Relaxed structures: CaMgY2

In CaMgY2, one Ca atom in 8 was replaced by Zr, Cd or W. All runs used one cell of 32 atoms, in which the atoms and the lattice relaxed.

CaMgY2 (P4mm), relaxed in SG4 (VASP):
{"group": "P4mm", "cell": {"a": 3.601, "c": 9.606}, "sites": [["Ca", "1a", 0, 0, 0.9989], ["Mg", "1b", 0.5, 0.5, 0.2404], ["Y", "1a", 0, 0, 0.461], ["Y", "1b", 0.5, 0.5, 0.708]]}

CaMgY2 (P4mm), relaxed in HSE06 (our DFT code):
{"group": "P4mm", "cell": {"a": 3.681, "c": 9.749}, "sites": [["Ca", "1a", 0, 0, 0.0027], ["Mg", "1b", 0.5, 0.5, 0.2404], ["Y", "1a", 0, 0, 0.4568], ["Y", "1b", 0.5, 0.5, 0.7083]]}

Zr substituting for Ca in CaMgY2 (P4mm), 1 in 8, relaxed in r2SCAN (our DFT code):
{"group": "I4mm", "cell": {"a": 10.269, "c": 19.257}, "sites": [["Ca", "2a", 0, 0, 0.0102], ["Ca", "4b", 0, 0.5, 0.4879], ["Ca", "8c", 0.243, 0.243, 0.4986], ["Mg", "8d", 0, 0.224, 0.3847], ["Mg", "8d", 0, 0.2336, 0.8826], ["Y", "2a", 0, 0, 0.256], ["Y", "2a", 0, 0, 0.7619], ["Y", "4b", 0, 0.5, 0.2822], ["Y", "8c", 0.2486, 0.2486, 0.7718], ["Y", "8d", 0, 0.2468, 0.6391], ["Y", "8d", 0, 0.2605, 0.1441], ["Zr", "2a", 0, 0, 0.5151]]}

Zr substituting for Ca in CaMgY2 (P4mm), 1 in 8, relaxed in PBEsol (our DFT code):
{"group": "I4mm", "cell": {"a": 10.08, "c": 18.871}, "sites": [["Ca", "2a", 0, 0, 0.0085], ["Ca", "4b", 0, 0.5, 0.4916], ["Ca", "8c", 0.243, 0.243, 0.5012], ["Mg", "8d", 0, 0.2275, 0.3847], ["Mg", "8d", 0, 0.238, 0.8817], ["Y", "2a", 0, 0, 0.2581], ["Y", "2a", 0, 0, 0.7616], ["Y", "4b", 0, 0.5, 0.2774], ["Y", "8c", 0.2489, 0.2489, 0.7691], ["Y", "8d", 0, 0.2473, 0.6399], ["Y", "8d", 0, 0.2573, 0.1441], ["Zr", "2a", 0, 0, 0.5179]]}

Zr substituting for Ca in CaMgY2 (P4mm), 1 in 8, relaxed in SG4 (VASP):
{"group": "I4mm", "cell": {"a": 10.126, "c": 18.936}, "sites": [["Ca", "2a", 0, 0, 0.0082], ["Ca", "4b", 0, 0.5, 0.4912], ["Ca", "8c", 0.243, 0.243, 0.5007], ["Mg", "8d", 0, 0.2271, 0.3846], ["Mg", "8d", 0, 0.2377, 0.8815], ["Y", "2a", 0, 0, 0.2582], ["Y", "2a", 0, 0, 0.7621], ["Y", "4b", 0, 0.5, 0.2779], ["Y", "8c", 0.2489, 0.2489, 0.7696], ["Y", "8d", 0, 0.247, 0.64], ["Y", "8d", 0, 0.2574, 0.1443], ["Zr", "2a", 0, 0, 0.5174]]}

Zr substituting for Ca in CaMgY2 (P4mm), 1 in 8, relaxed in HSE06 (our DFT code):
{"group": "I4mm", "cell": {"a": 10.287, "c": 19.404}, "sites": [["Ca", "2a", 0, 0, 0.01], ["Ca", "4b", 0, 0.5, 0.4881], ["Ca", "8c", 0.2426, 0.2426, 0.4984], ["Mg", "8d", 0, 0.2247, 0.385], ["Mg", "8d", 0, 0.2343, 0.882], ["Y", "2a", 0, 0, 0.2555], ["Y", "2a", 0, 0, 0.7614], ["Y", "4b", 0, 0.5, 0.2831], ["Y", "8c", 0.2486, 0.2486, 0.7719], ["Y", "8d", 0, 0.2462, 0.6385], ["Y", "8d", 0, 0.2599, 0.1449], ["Zr", "2a", 0, 0, 0.5148]]}

Cd substituting for Ca in CaMgY2 (P4mm), 1 in 8, relaxed in r2SCAN (our DFT code):
{"group": "I4mm", "cell": {"a": 10.227, "c": 19.498}, "sites": [["Ca", "2a", 0, 0, 0.0068], ["Ca", "4b", 0, 0.5, 0.4917], ["Ca", "8c", 0.2405, 0.2405, 0.4989], ["Cd", "2a", 0, 0, 0.5136], ["Mg", "8d", 0, 0.2278, 0.3808], ["Mg", "8d", 0, 0.2393, 0.8838], ["Y", "2a", 0, 0, 0.2588], ["Y", "2a", 0, 0, 0.7674], ["Y", "4b", 0, 0.5, 0.2799], ["Y", "8c", 0.2475, 0.2475, 0.7703], ["Y", "8d", 0, 0.2462, 0.6427], ["Y", "8d", 0, 0.258, 0.1427]]}

Cd substituting for Ca in CaMgY2 (P4mm), 1 in 8, relaxed in PBEsol (our DFT code):
{"group": "I4mm", "cell": {"a": 10.026, "c": 19.177}, "sites": [["Ca", "2a", 0, 0, 0.0053], ["Ca", "4b", 0, 0.5, 0.4963], ["Ca", "8c", 0.2408, 0.2408, 0.5014], ["Cd", "2a", 0, 0, 0.5145], ["Mg", "8d", 0, 0.2325, 0.3808], ["Mg", "8d", 0, 0.2443, 0.8828], ["Y", "2a", 0, 0, 0.2607], ["Y", "2a", 0, 0, 0.7676], ["Y", "4b", 0, 0.5, 0.2743], ["Y", "8c", 0.2484, 0.2484, 0.7678], ["Y", "8d", 0, 0.2466, 0.6433], ["Y", "8d", 0, 0.2552, 0.1432]]}

Cd substituting for Ca in CaMgY2 (P4mm), 1 in 8, relaxed in SG4 (VASP):
{"group": "I4mm", "cell": {"a": 10.073, "c": 19.236}, "sites": [["Ca", "2a", 0, 0, 0.0053], ["Ca", "4b", 0, 0.5, 0.4955], ["Ca", "8c", 0.2408, 0.2408, 0.501], ["Cd", "2a", 0, 0, 0.5142], ["Mg", "8d", 0, 0.2317, 0.3808], ["Mg", "8d", 0, 0.2435, 0.8826], ["Y", "2a", 0, 0, 0.2608], ["Y", "2a", 0, 0, 0.7676], ["Y", "4b", 0, 0.5, 0.2751], ["Y", "8c", 0.2483, 0.2483, 0.7683], ["Y", "8d", 0, 0.2466, 0.6434], ["Y", "8d", 0, 0.2554, 0.1433]]}

Cd substituting for Ca in CaMgY2 (P4mm), 1 in 8, relaxed in HSE06 (our DFT code):
{"group": "I4mm", "cell": {"a": 10.27, "c": 19.58}, "sites": [["Ca", "2a", 0, 0, 0.0066], ["Ca", "4b", 0, 0.5, 0.4916], ["Ca", "8c", 0.2407, 0.2407, 0.4988], ["Cd", "2a", 0, 0, 0.5159], ["Mg", "8d", 0, 0.2283, 0.3797], ["Mg", "8d", 0, 0.2396, 0.8833], ["Y", "2a", 0, 0, 0.2579], ["Y", "2a", 0, 0, 0.7654], ["Y", "4b", 0, 0.5, 0.2814], ["Y", "8c", 0.2473, 0.2473, 0.7703], ["Y", "8d", 0, 0.2463, 0.6438], ["Y", "8d", 0, 0.2575, 0.1429]]}

W substituting for Ca in CaMgY2 (P4mm), 1 in 8, relaxed in r2SCAN (our DFT code):
{"group": "I4mm", "cell": {"a": 10.147, "c": 19.345}, "sites": [["Ca", "2a", 0, 0, 0.0144], ["Ca", "4b", 0, 0.5, 0.4871], ["Ca", "8c", 0.2341, 0.2341, 0.4984], ["Mg", "8d", 0, 0.2194, 0.3843], ["Mg", "8d", 0, 0.2317, 0.8864], ["W", "2a", 0, 0, 0.5238], ["Y", "2a", 0, 0, 0.2537], ["Y", "2a", 0, 0, 0.7638], ["Y", "4b", 0, 0.5, 0.2873], ["Y", "8c", 0.2451, 0.2451, 0.771], ["Y", "8d", 0, 0.2349, 0.6325], ["Y", "8d", 0, 0.2659, 0.143]]}

W substituting for Ca in CaMgY2 (P4mm), 1 in 8, relaxed in PBEsol (our DFT code):
{"group": "I4mm", "cell": {"a": 9.975, "c": 18.984}, "sites": [["Ca", "2a", 0, 0, 0.0098], ["Ca", "4b", 0, 0.5, 0.4912], ["Ca", "8c", 0.2323, 0.2323, 0.5014], ["Mg", "8d", 0, 0.2248, 0.383], ["Mg", "8d", 0, 0.2379, 0.8844], ["W", "2a", 0, 0, 0.5324], ["Y", "2a", 0, 0, 0.2566], ["Y", "2a", 0, 0, 0.763], ["Y", "4b", 0, 0.5, 0.2787], ["Y", "8c", 0.2469, 0.2469, 0.7691], ["Y", "8d", 0, 0.2385, 0.6361], ["Y", "8d", 0, 0.2595, 0.1424]]}

W substituting for Ca in CaMgY2 (P4mm), 1 in 8, relaxed in SG4 (VASP):
{"group": "I4mm", "cell": {"a": 10.023, "c": 19.021}, "sites": [["Ca", "2a", 0, 0, 0.01], ["Ca", "4b", 0, 0.5, 0.4905], ["Ca", "8c", 0.2328, 0.2328, 0.5009], ["Mg", "8d", 0, 0.2235, 0.3833], ["Mg", "8d", 0, 0.2371, 0.8843], ["W", "2a", 0, 0, 0.5311], ["Y", "2a", 0, 0, 0.2564], ["Y", "2a", 0, 0, 0.7634], ["Y", "4b", 0, 0.5, 0.2798], ["Y", "8c", 0.2468, 0.2468, 0.7694], ["Y", "8d", 0, 0.2378, 0.6357], ["Y", "8d", 0, 0.26, 0.1426]]}

W substituting for Ca in CaMgY2 (P4mm), 1 in 8, relaxed in HSE06 (our DFT code):
{"group": "I4mm", "cell": {"a": 10.162, "c": 19.526}, "sites": [["Ca", "2a", 0, 0, 0.0141], ["Ca", "4b", 0, 0.5, 0.4874], ["Ca", "8c", 0.2339, 0.2339, 0.498], ["Mg", "8d", 0, 0.221, 0.3845], ["Mg", "8d", 0, 0.2327, 0.8857], ["W", "2a", 0, 0, 0.5238], ["Y", "2a", 0, 0, 0.2547], ["Y", "2a", 0, 0, 0.7641], ["Y", "4b", 0, 0.5, 0.2893], ["Y", "8c", 0.2448, 0.2448, 0.7709], ["Y", "8d", 0, 0.2332, 0.6306], ["Y", "8d", 0, 0.2648, 0.1445]]}
